Relaxed structures: Co2MnGa

The Mn and Ga atoms of Co2MnGa were arranged in different patterns on the sites that they share. All patterns used one cell of 16 atoms with 8 of these sites, and the atoms and the lattice relaxed.

Co2MnGa (Fm-3m), spin-polarized, relaxed in r2SCAN (VASP):
{"group": "Fm-3m", "cell": {"a": 5.68}, "sites": [["Co", "8c", 0.25, 0.25, 0.25], ["Ga", "4b", 0, 0, 0.5], ["Mn", "4a", 0, 0, 0]]}

Co2MnGa (P4/mmm), P4/mmm order with 67% unlike pairs, spin-polarized, relaxed in PBEsol (VASP):
{"group": "P4/mmm", "cell": {"a": 5.666, "c": 5.591}, "sites": [["Co", "8r", 0.2527, 0.2527, 0.2557], ["Ga", "1b", 0, 0, 0.5], ["Ga", "1c", 0.5, 0.5, 0], ["Ga", "2f", 0, 0.5, 0], ["Mn", "1a", 0, 0, 0], ["Mn", "1d", 0.5, 0.5, 0.5], ["Mn", "2e", 0, 0.5, 0.5]]}

Co2MnGa (Pm-3m), spin-polarized, relaxed in PBEsol (VASP):
{"group": "Pm-3m", "cell": {"a": 5.641}, "sites": [["Co", "8g", 0.2442, 0.2442, 0.2442], ["Ga", "1b", 0.5, 0.5, 0.5], ["Ga", "3c", 0, 0.5, 0.5], ["Mn", "1a", 0, 0, 0], ["Mn", "3d", 0, 0, 0.5]]}

Co2MnGa (P4/mmm), P4/mmm order with 33% unlike pairs, spin-polarized, relaxed in r2SCAN (VASP):
{"group": "P4/mmm", "cell": {"a": 2.881, "c": 5.651}, "sites": [["Co", "2h", 0.5, 0.5, 0.2516], ["Ga", "1b", 0, 0, 0.5], ["Mn", "1a", 0, 0, 0]]}

Co2MnGa (P4/mmm), P4/mmm order with 33% unlike pairs, spin-polarized, relaxed in PBEsol (VASP):
{"group": "P4/mmm", "cell": {"a": 2.844, "c": 5.564}, "sites": [["Co", "2h", 0.5, 0.5, 0.2428], ["Ga", "1b", 0, 0, 0.5], ["Mn", "1a", 0, 0, 0]]}
